Relaxed structures: Mo3Sn

Biaxial strain was applied to Mo3Sn in the (110) plane. Positive strain is tensile. The atoms and the rest of the lattice relaxed, so that the only stress is the imposed one.

Mo3Sn (Pm-3n), relaxed in vdW-DF-cx (VASP):
{"group": "Pm-3n", "cell": {"a": 5.073}, "sites": [["Mo", "6c", 0, 0.5, 0.25], ["Sn", "2a", 0, 0, 0]]}

Mo3Sn (Pm-3n), -1.6% biaxial strain in the (110) plane, relaxed in r2SCAN (our DFT code):
{"group": "Cccm", "cell": {"a": 7.088, "b": 7.306, "c": 5.012}, "sites": [["Mo", "4b", 0, 0.5, 0.25], ["Mo", "8l", 0.1255, 0.1235, 0.5], ["Sn", "4e", 0.25, 0.25, 0]]}

Mo3Sn (Pm-3n), -1.6% biaxial strain in the (110) plane, relaxed in PBEsol (our DFT code):
{"group": "Cccm", "cell": {"a": 7.046, "b": 7.266, "c": 4.982}, "sites": [["Mo", "4b", 0, 0.5, 0.25], ["Mo", "8l", 0.1255, 0.1235, 0.5], ["Sn", "4e", 0.25, 0.25, 0]]}

Mo3Sn (Pm-3n), -1.6% biaxial strain in the (110) plane, relaxed in r2SCAN+SOC (our DFT code):
{"group": "Cccm", "cell": {"a": 7.088, "b": 7.307, "c": 5.012}, "sites": [["Mo", "4b", 0, 0.5, 0.25], ["Mo", "8l", 0.1255, 0.1235, 0.5], ["Sn", "4e", 0.25, 0.25, 0]]}

Mo3Sn (Pm-3n), -1.6% biaxial strain in the (110) plane, relaxed in HISS (our DFT code):
{"group": "Cccm", "cell": {"a": 7.025, "b": 7.241, "c": 4.968}, "sites": [["Mo", "4b", 0, 0.5, 0.25], ["Mo", "8l", 0.1255, 0.1232, 0.5], ["Sn", "4e", 0.25, 0.25, 0]]}

Mo3Sn (Pm-3n), -1.6% biaxial strain in the (110) plane, relaxed in HSE06 (our DFT code):
{"group": "Cccm", "cell": {"a": 7.05, "b": 7.269, "c": 4.985}, "sites": [["Mo", "4b", 0, 0.5, 0.25], ["Mo", "8l", 0.1254, 0.1229, 0.5], ["Sn", "4e", 0.25, 0.25, 0]]}

Mo3Sn (Pm-3n), -0.8% biaxial strain in the (110) plane, relaxed in r2SCAN (our DFT code):
{"group": "Cccm", "cell": {"a": 7.146, "b": 7.253, "c": 5.053}, "sites": [["Mo", "4b", 0, 0.5, 0.25], ["Mo", "8l", 0.1253, 0.1243, 0.5], ["Sn", "4e", 0.25, 0.25, 0]]}

Mo3Sn (Pm-3n), -0.8% biaxial strain in the (110) plane, relaxed in PBEsol (our DFT code):
{"group": "Cccm", "cell": {"a": 7.104, "b": 7.212, "c": 5.023}, "sites": [["Mo", "4b", 0, 0.5, 0.25], ["Mo", "8l", 0.1253, 0.1243, 0.5], ["Sn", "4e", 0.25, 0.25, 0]]}

Mo3Sn (Pm-3n), -0.8% biaxial strain in the (110) plane, relaxed in r2SCAN+SOC (our DFT code):
{"group": "Cccm", "cell": {"a": 7.146, "b": 7.254, "c": 5.053}, "sites": [["Mo", "4b", 0, 0.5, 0.25], ["Mo", "8l", 0.1253, 0.1243, 0.5], ["Sn", "4e", 0.25, 0.25, 0]]}

Mo3Sn (Pm-3n), -0.8% biaxial strain in the (110) plane, relaxed in HISS (our DFT code):
{"group": "Cccm", "cell": {"a": 7.083, "b": 7.188, "c": 5.008}, "sites": [["Mo", "4b", 0, 0.5, 0.25], ["Mo", "8l", 0.1253, 0.1242, 0.5], ["Sn", "4e", 0.25, 0.25, 0]]}

Mo3Sn (Pm-3n), -0.8% biaxial strain in the (110) plane, relaxed in HSE06 (our DFT code):
{"group": "Cccm", "cell": {"a": 7.107, "b": 7.215, "c": 5.026}, "sites": [["Mo", "4b", 0, 0.5, 0.25], ["Mo", "8l", 0.1253, 0.1241, 0.5], ["Sn", "4e", 0.25, 0.25, 0]]}

Mo3Sn (Pm-3n), +0.8% biaxial strain in the (110) plane, relaxed in r2SCAN (our DFT code):
{"group": "Cccm", "cell": {"a": 7.156, "b": 7.261, "c": 5.134}, "sites": [["Mo", "4b", 0, 0.5, 0.25], ["Mo", "8l", 0.1256, 0.1247, 0.5], ["Sn", "4e", 0.25, 0.25, 0]]}

Mo3Sn (Pm-3n), +0.8% biaxial strain in the (110) plane, relaxed in PBEsol (our DFT code):
{"group": "Cccm", "cell": {"a": 7.113, "b": 7.218, "c": 5.104}, "sites": [["Mo", "4b", 0, 0.5, 0.25], ["Mo", "8l", 0.1257, 0.1247, 0.5], ["Sn", "4e", 0.25, 0.25, 0]]}

Mo3Sn (Pm-3n), +0.8% biaxial strain in the (110) plane, relaxed in r2SCAN+SOC (our DFT code):
{"group": "Cccm", "cell": {"a": 7.156, "b": 7.261, "c": 5.135}, "sites": [["Mo", "4b", 0, 0.5, 0.25], ["Mo", "8l", 0.1257, 0.1247, 0.5], ["Sn", "4e", 0.25, 0.25, 0]]}

Mo3Sn (Pm-3n), +0.8% biaxial strain in the (110) plane, relaxed in HISS (our DFT code):
{"group": "Cccm", "cell": {"a": 7.093, "b": 7.197, "c": 5.089}, "sites": [["Mo", "4b", 0, 0.5, 0.25], ["Mo", "8l", 0.1258, 0.1246, 0.5], ["Sn", "4e", 0.25, 0.25, 0]]}

Mo3Sn (Pm-3n), +0.8% biaxial strain in the (110) plane, relaxed in HSE06 (our DFT code):
{"group": "Cccm", "cell": {"a": 7.118, "b": 7.222, "c": 5.107}, "sites": [["Mo", "4b", 0, 0.5, 0.25], ["Mo", "8l", 0.1258, 0.1246, 0.5], ["Sn", "4e", 0.25, 0.25, 0]]}

Mo3Sn (Pm-3n), +1.6% biaxial strain in the (110) plane, relaxed in r2SCAN (our DFT code):
{"group": "Cccm", "cell": {"a": 7.111, "b": 7.319, "c": 5.175}, "sites": [["Mo", "4b", 0, 0.5, 0.25], ["Mo", "8l", 0.1262, 0.1243, 0.5], ["Sn", "4e", 0.25, 0.25, 0]]}

Mo3Sn (Pm-3n), +1.6% biaxial strain in the (110) plane, relaxed in PBEsol (our DFT code):
{"group": "Cccm", "cell": {"a": 7.067, "b": 7.275, "c": 5.145}, "sites": [["Mo", "4b", 0, 0.5, 0.25], ["Mo", "8l", 0.1263, 0.1243, 0.5], ["Sn", "4e", 0.25, 0.25, 0]]}

Mo3Sn (Pm-3n), +1.6% biaxial strain in the (110) plane, relaxed in vdW-DF-cx (VASP):
{"group": "Cccm", "cell": {"a": 7.08, "b": 7.289, "c": 5.154}, "sites": [["Mo", "4b", 0, 0.5, 0.25], ["Mo", "8l", 0.1263, 0.1243, 0.5], ["Sn", "4e", 0.25, 0.25, 0]]}

Mo3Sn (Pm-3n), +1.6% biaxial strain in the (110) plane, relaxed in r2SCAN+SOC (our DFT code):
{"group": "Cccm", "cell": {"a": 7.111, "b": 7.319, "c": 5.175}, "sites": [["Mo", "4b", 0, 0.5, 0.25], ["Mo", "8l", 0.1263, 0.1243, 0.5], ["Sn", "4e", 0.25, 0.25, 0]]}

Mo3Sn (Pm-3n), +1.6% biaxial strain in the (110) plane, relaxed in TM (VASP):
{"group": "Cccm", "cell": {"a": 7.1, "b": 7.306, "c": 5.166}, "sites": [["Mo", "4b", 0, 0.5, 0.25], ["Mo", "8l", 0.1262, 0.1243, 0.5], ["Sn", "4e", 0.25, 0.25, 0]]}

Mo3Sn (Pm-3n), +1.6% biaxial strain in the (110) plane, relaxed in HISS (our DFT code):
{"group": "Cccm", "cell": {"a": 7.049, "b": 7.254, "c": 5.129}, "sites": [["Mo", "4b", 0, 0.5, 0.25], ["Mo", "8l", 0.1264, 0.1241, 0.5], ["Sn", "4e", 0.25, 0.25, 0]]}

Mo3Sn (Pm-3n), +1.6% biaxial strain in the (110) plane, relaxed in HSE06 (our DFT code):
{"group": "Cccm", "cell": {"a": 7.072, "b": 7.279, "c": 5.147}, "sites": [["Mo", "4b", 0, 0.5, 0.25], ["Mo", "8l", 0.1266, 0.1241, 0.5], ["Sn", "4e", 0.25, 0.25, 0]]}

Mo3Sn (Pm-3n), +1.6% biaxial strain in the (110) plane, other dimensions held, relaxed in r2SCAN (our DFT code):
{"group": "Cccm", "cell": {"a": 7.204, "b": 7.319, "c": 5.175}, "sites": [["Mo", "4b", 0, 0.5, 0.25], ["Mo", "8l", 0.1257, 0.1247, 0.5], ["Sn", "4e", 0.25, 0.25, 0]]}

Mo3Sn (Pm-3n), +1.6% biaxial strain in the (110) plane, other dimensions held, relaxed in PBEsol (our DFT code):
{"group": "Cccm", "cell": {"a": 7.161, "b": 7.275, "c": 5.145}, "sites": [["Mo", "4b", 0, 0.5, 0.25], ["Mo", "8l", 0.1257, 0.1246, 0.5], ["Sn", "4e", 0.25, 0.25, 0]]}

Mo3Sn (Pm-3n), +1.6% biaxial strain in the (110) plane, other dimensions held, relaxed in r2SCAN+SOC (our DFT code):
{"group": "Cccm", "cell": {"a": 7.204, "b": 7.319, "c": 5.175}, "sites": [["Mo", "4b", 0, 0.5, 0.25], ["Mo", "8l", 0.1257, 0.1247, 0.5], ["Sn", "4e", 0.25, 0.25, 0]]}

Mo3Sn (Pm-3n), +1.6% biaxial strain in the (110) plane, other dimensions held, relaxed in HISS (our DFT code):
{"group": "Cccm", "cell": {"a": 7.14, "b": 7.254, "c": 5.129}, "sites": [["Mo", "4b", 0, 0.5, 0.25], ["Mo", "8l", 0.1258, 0.1246, 0.5], ["Sn", "4e", 0.25, 0.25, 0]]}

Mo3Sn (Pm-3n), +1.6% biaxial strain in the (110) plane, other dimensions held, relaxed in HSE06 (our DFT code):
{"group": "Cccm", "cell": {"a": 7.165, "b": 7.279, "c": 5.147}, "sites": [["Mo", "4b", 0, 0.5, 0.25], ["Mo", "8l", 0.1259, 0.1246, 0.5], ["Sn", "4e", 0.25, 0.25, 0]]}
